Ba5SrO2S4 (C2/m)

Ba5SrO2S4 was modelled from Ba3OS2 (P-3m1) by replacing 16.7% of the Ba by Sr in an ordered pattern.

How was it computed?
Structure relaxed by HSE06 in our DFT code. Also run on that structure: G0W0@r2SCAN (VASP). Relaxed separately: r2SCAN (our DFT code) and the machine-learned potential SevenNet-0.

Computing times, on virtual CPUs of a shared AMD EPYC server
Method | k-points | One run
HSE06 (our DFT code) | 4×4×4 | 49 s on 4 CPUs
r2SCAN (our DFT code) | 6×6×6 | 2.8 min on 1 CPU
G0W0@r2SCAN (VASP) | 3×3×3 | not given
SevenNet-0 | n/a | under 1 s on 1 CPU
One run is the wall time to compute the 12-atom cell from scratch, at fixed geometry with those k-points, plus any analysis of its bands, orbitals and charges, which differs between methods. Semilocal runs correct the energies, forces and stresses of HSE06 (our DFT code) for a coarse k-mesh, and a single run's time leaves them out.

The G0W0@r2SCAN gap is rough, as its basis and k-mesh aren't fully converged. The formation energy's elemental references include the S8 molecule. The HSE06 k-mesh is coarse, which can put its gap about 0.05 eV off.

Where are the atoms?
data_Ba5SrO2S4
_symmetry_space_group_name_H-M 'C2/m'
_symmetry_Int_Tables_number 12
_cell_length_a 22.327
_cell_length_b 4.254
_cell_length_c 7.408
_cell_angle_alpha 90
_cell_angle_beta 109.32
_cell_angle_gamma 90
loop_
_atom_site_label
_atom_site_fract_x
_atom_site_fract_y
_atom_site_fract_z
O1 0.2494 0 0.2398
S1 0.0892 0 0.4137
S2 0.4146 0 0.0737
Sr1 0 0 0
Ba1 0 0.5 0.5
Ba2 0.32 0 0.6594
Ba3 0.8212 0 0.1527

Sr has 6 S at 3.02 to 3.05 Å.

What is known of its stability?
At 0 K, HSE06 finds no imaginary vibration at the zone centre.

What does the calculation predict?
Property | Method and value
Band gap (eV) | HSE06 gives 3.11, G0W0@r2SCAN gives 3.52, r2SCAN gives 2.50
Formation energy (eV/atom) | HSE06 gives −2.327, r2SCAN gives −2.486, SevenNet-0 gives −2.216
Volume per atom (Å³) | HSE06 gives 27.67, r2SCAN gives 27.83, SevenNet-0 gives 28.46
Bulk modulus (GPa) | SevenNet-0 gives 45
Harmonic-mean hole mass (m_e) | r2SCAN gives 0.71
Shear modulus (GPa) | SevenNet-0 gives 18

In HSE06 the gap is indirect.